Relaxed structures: AgCuPS4

Biaxial strain was applied to AgCuPS4 in the (001) plane. Positive strain is tensile. The atoms and the rest of the lattice relaxed, so that the only stress is the imposed one.

AgCuPS4 (I-4), relaxed in PBEsol (VASP):
{"group": "I-4", "cell": {"a": 5.818, "c": 8.61}, "sites": [["Ag", "2a", 0, 0, 0], ["Cu", "2b", 0, 0, 0.5], ["P", "2d", 0, 0.5, 0.75], ["S", "8g", 0.1995, 0.269, 0.6302]]}

AgCuPS4 (I-4), -1.5% biaxial strain in the (001) plane, relaxed in r2SCAN (VASP):
{"group": "I-4", "cell": {"a": 5.832, "c": 8.804}, "sites": [["Ag", "2a", 0, 0, 0], ["Cu", "2b", 0, 0, 0.5], ["P", "2d", 0, 0.5, 0.75], ["S", "8g", 0.1955, 0.2705, 0.6315]]}

AgCuPS4 (I-4), -1.5% biaxial strain in the (001) plane, relaxed in PBEsol (VASP):
{"group": "I-4", "cell": {"a": 5.729, "c": 8.809}, "sites": [["Ag", "2a", 0, 0, 0], ["Cu", "2b", 0, 0, 0.5], ["P", "2d", 0, 0.5, 0.75], ["S", "8g", 0.2026, 0.2655, 0.6328]]}

AgCuPS4 (I-4), -0.75% biaxial strain in the (001) plane, relaxed in r2SCAN (VASP):
{"group": "I-4", "cell": {"a": 5.876, "c": 8.705}, "sites": [["Ag", "2a", 0, 0, 0], ["Cu", "2b", 0, 0, 0.5], ["P", "2d", 0, 0.5, 0.75], ["S", "8g", 0.194, 0.2721, 0.6302]]}

AgCuPS4 (I-4), -0.75% biaxial strain in the (001) plane, relaxed in PBEsol (VASP):
{"group": "I-4", "cell": {"a": 5.773, "c": 8.711}, "sites": [["Ag", "2a", 0, 0, 0], ["Cu", "2b", 0, 0, 0.5], ["P", "2d", 0, 0.5, 0.75], ["S", "8g", 0.201, 0.2672, 0.6316]]}

AgCuPS4 (I-4), +0.75% biaxial strain in the (001) plane, relaxed in r2SCAN (VASP):
{"group": "I-4", "cell": {"a": 5.965, "c": 8.509}, "sites": [["Ag", "2a", 0, 0, 0], ["Cu", "2b", 0, 0, 0.5], ["P", "2d", 0, 0.5, 0.75], ["S", "8g", 0.1913, 0.2752, 0.6276]]}

AgCuPS4 (I-4), +0.75% biaxial strain in the (001) plane, relaxed in PBEsol (VASP):
{"group": "I-4", "cell": {"a": 5.86, "c": 8.522}, "sites": [["Ag", "2a", 0, 0, 0], ["Cu", "2b", 0, 0, 0.5], ["P", "2d", 0, 0.5, 0.75], ["S", "8g", 0.198, 0.2706, 0.6289]]}

AgCuPS4 (I-4), +1.5% biaxial strain in the (001) plane, relaxed in r2SCAN (VASP):
{"group": "I-4", "cell": {"a": 6.009, "c": 8.409}, "sites": [["Ag", "2a", 0, 0, 0], ["Cu", "2b", 0, 0, 0.5], ["P", "2d", 0, 0.5, 0.75], ["S", "8g", 0.1899, 0.2768, 0.6262]]}

AgCuPS4 (I-4), +1.5% biaxial strain in the (001) plane, relaxed in PBEsol (VASP):
{"group": "I-4", "cell": {"a": 5.904, "c": 8.428}, "sites": [["Ag", "2a", 0, 0, 0], ["Cu", "2b", 0, 0, 0.5], ["P", "2d", 0, 0.5, 0.75], ["S", "8g", 0.1966, 0.2722, 0.6276]]}

AgCuPS4 (I-4), +1.5% biaxial strain in the (001) plane, other dimensions held, relaxed in r2SCAN (VASP):
{"group": "I-4", "cell": {"a": 6.009, "c": 8.607}, "sites": [["Ag", "2a", 0, 0, 0], ["Cu", "2b", 0, 0, 0.5], ["P", "2d", 0, 0.5, 0.75], ["S", "8g", 0.1886, 0.2775, 0.6265]]}

AgCuPS4 (I-4), +1.5% biaxial strain in the (001) plane, other dimensions held, relaxed in PBEsol (VASP):
{"group": "I-4", "cell": {"a": 5.904, "c": 8.615}, "sites": [["Ag", "2a", 0, 0, 0], ["Cu", "2b", 0, 0, 0.5], ["P", "2d", 0, 0.5, 0.75], ["S", "8g", 0.1952, 0.2733, 0.6274]]}
